Relaxed structures: RuCo3GeSi3

A uniaxial stress strained RuCo3GeSi3 along [11-20]. Positive strain is tensile. Indices refer to the conventional cell of the ordered crystal (R3). The atoms and the rest of the lattice relaxed, so that the only stress is the imposed one.

RuCo3GeSi3 (R3), -0.8% uniaxial strain along [11-20], spin-polarized, relaxed in PBE (VASP):
8
Lattice="3.1842 2.6786 1.856 -0.0005 2.6836 -3.7182 -3.1849 2.6795 1.8558" pbc="T T T"
Si 0.569 3.134 -1.465
Co -0.859 4.97 -1.304
Co 1.548 4.965 -0.101
Ru 0 1.136 0.002
Ge 0 6.736 -0.006
Si -1.541 3.131 0.229
Si 0.964 3.131 1.222
Co -0.686 4.965 1.397

RuCo3GeSi3 (R3), +0.8% uniaxial strain along [11-20], spin-polarized, relaxed in PBE (VASP):
8
Lattice="3.2366 2.6709 1.8512 0.0005 2.6659 -3.696 -3.2352 2.6694 1.8509" pbc="T T T"
Si 0.579 3.116 -1.452
Co -0.868 4.942 -1.3
Co 1.572 4.947 -0.094
Ru 0 1.132 -0.002
Ge 0.001 6.702 0.005
Si -1.559 3.119 0.235
Si 0.988 3.119 1.23
Co -0.705 4.948 1.401

RuCo3GeSi3 (R3), +1.6% uniaxial strain along [11-20], spin-polarized, relaxed in PBE (VASP):
8
Lattice="3.2633 2.6674 1.8492 0.0009 2.6574 -3.6856 -3.2599 2.664 1.8483" pbc="T T T"
Si 0.585 3.108 -1.447
Co -0.872 4.929 -1.297
Co 1.585 4.938 -0.091
Ru -0.001 1.129 -0.003
Ge 0.002 6.685 0.01
Si -1.568 3.113 0.238
Si 1 3.112 1.234
Co -0.715 4.94 1.403

RuCo3GeSi3 (R3), +1.6% uniaxial strain along [11-20], other dimensions held, spin-polarized, relaxed in PBE (VASP):
8
Lattice="3.2616 2.6746 1.8534 0 2.6746 -3.7069 -3.2616 2.6746 1.8534" pbc="T T T"
Si 0.58 3.123 -1.459
Co -0.868 4.955 -1.312
Co 1.583 4.961 -0.091
Ru -0.001 1.13 -0.004
Ge -0.001 6.715 0.001
Si -1.57 3.126 0.238
Si 0.999 3.124 1.23
Co -0.721 4.962 1.397
